Relaxed structures: FeNiGe2

Films of FeNiGe2 with (010) faces were cut to different thicknesses. Each has the bulk's composition, and bare surfaces. Indices refer to the conventional cell of the ordered crystal (Pmn21). The in-plane lattice was held at the bulk's, and all atoms relaxed.

The (010) surface of FeNiGe2 (Pmn21), 5.5 Å film, relaxed in PBEsol (Quantum ESPRESSO) (doubtful):
8
Lattice="6.0991 0 0 0 3.0809 0 0 0 17.8545" pbc="T T F"
Ge 2.69 1.54 6.528
Ni 4.893 1.54 7.534
Fe 1.164 0 7.567
Ge 3.451 0 8.627
Ge 0.402 1.54 9.228
Ni 1.844 0 10.321
Fe 4.213 1.54 10.287
Ge 5.74 0 11.327

The (010) surface of FeNiGe2 (Pmn21), 10.9 Å film, relaxed in PBEsol (Quantum ESPRESSO) (doubtful):
16
Lattice="6.0991 0 0 0 3.0809 0 0 0 23.3053" pbc="T T F"
Ge 2.687 1.54 6.542
Ni 4.904 1.54 7.53
Fe 1.171 0 7.598
Ge 3.455 0 8.592
Ge 0.382 1.54 9.212
Ni 1.861 0 10.289
Fe 4.244 1.54 10.273
Ge 5.693 0 11.349
Ge 2.643 1.54 11.956
Fe 1.194 0 13.033
Ni 4.91 1.54 13.016
Ge 3.431 0 14.093
Ge 0.406 1.54 14.714
Fe 4.22 1.54 15.707
Ni 1.854 0 15.776
Ge 5.737 0 16.764

The (010) surface of FeNiGe2 (Pmn21), 16.4 Å film, relaxed in PBEsol (Quantum ESPRESSO) (doubtful):
24
Lattice="6.0991 0 0 0 3.0809 0 0 0 28.756" pbc="T T F"
Ge 2.686 1.54 6.537
Ni 4.898 1.54 7.527
Fe 1.172 0 7.593
Ge 3.45 0 8.591
Ge 0.383 1.54 9.206
Ni 1.86 0 10.29
Fe 4.251 1.54 10.271
Ge 5.701 0 11.34
Ge 2.646 1.54 11.944
Fe 1.206 0 13.038
Ni 4.905 1.54 12.999
Ge 3.436 0 14.073
Ge 0.387 1.54 14.683
Fe 4.256 1.54 15.718
Ni 1.856 0 15.757
Ge 5.696 0 16.812
Ge 2.652 1.54 17.416
Fe 1.201 0 18.485
Ni 4.909 1.54 18.466
Ge 3.432 0 19.55
Ge 0.401 1.54 20.165
Ni 1.848 0 21.229
Fe 4.221 1.54 21.163
Ge 5.736 0 22.219
